Computed properties of Na2MnSnCl6 (R3)

This crystal was modelled from Na2MnSnBr6 (R3) by replacing Br by Cl.

We optimised the atoms and lattice with plane-wave HSE06 in our DFT code, keeping the symmetry. We then ran PBEsol+SOC (VASP) on the result. For comparison we relaxed it with r2SCAN (our DFT code).

Computing times, on virtual CPUs of a shared AMD EPYC server
Method | k-points | One run
HSE06 (our DFT code) | 3×3×3 | 68 s on 2 CPUs
r2SCAN (our DFT code) | 4×4×4 | 80 s on 1 CPU
PBEsol+SOC (VASP) | 4×4×4 | not given
rSCAN (VASP) | 4×4×4 | not given
HISS (our DFT code) | 3×3×3 | 85 s on 2 CPUs
PBEsol+DMFT (w2dynamics) | 6×6×6 | not given
One run is the wall time to compute the 10-atom cell from scratch, at fixed geometry with those k-points, plus any analysis of its bands, orbitals and charges, which differs between methods. Semilocal runs correct the energies, forces and stresses of HSE06 (our DFT code) and HISS (our DFT code) for a coarse k-mesh, and a single run's time leaves them out. DMFT's k-points and times are for primitive cells, which can have fewer atoms, and one run covers its bands and all the iterations of its loop.

The formation energy's elemental references include antiferromagnetic fcc Mn. Bulk Na2MnSnCl6 was computed with parallel spins. At its relaxed geometry under PBEsol, the lower of two antiparallel starts ends within 15 meV per magnetic atom, so the true order is left open.

The crystal is trigonal, R3 (No. 146, hexagonal axes), with a = 6.934 Å, c = 18.666 Å. Its sites are Na 3a (0, 0, 0.9991), 3a (0, 0, 0.4924); Mn 3a (0, 0, 0.6947); Cl 9b (0.3400, 0.0365, 0.0968), 9b (0.3224, 0.3707, 0.2719); Sn 3a (0, 0, 0.1988). Na has 6 Cl at 2.77 to 2.91 Å; Mn has 6 Cl at 2.52 to 2.62 Å; Sn has 6 Cl at 2.78 to 2.94 Å.

Property | HSE06 | r2SCAN | PBEsol+SOC
Band gap (eV) | 3.93 | 2.84 | 1.83
Formation energy (eV/atom) | −1.552 | −1.645 | n/a
Spin moment per atom (μB) | 0.50 | 0.50 | 0.50
Volume per atom (Å³) | 25.91 | 25.37 | n/a
Harmonic-mean electron mass (m_e) | n/a | 1.667 | n/a

r2SCAN-L in the program VASP has no result, as it failed a test of convergence. Dynamical mean-field theory (PBEsol+DMFT in w2dynamics; U = 6.8 eV and J = 0.76 eV on Mn d; a static U of 4 eV on Cl p) describes the paramagnet at 600 K. Such results depend on U and J, and a gap is typically 0.6 eV off. The paramagnet is an insulator, whose states are 6% Mn d just below the gap and 4% just above. It has a gap of about 3.9 eV and unscreened d moments of up to 4.9 μB.

At 0 K, HSE06 finds no imaginary vibration at the zone centre.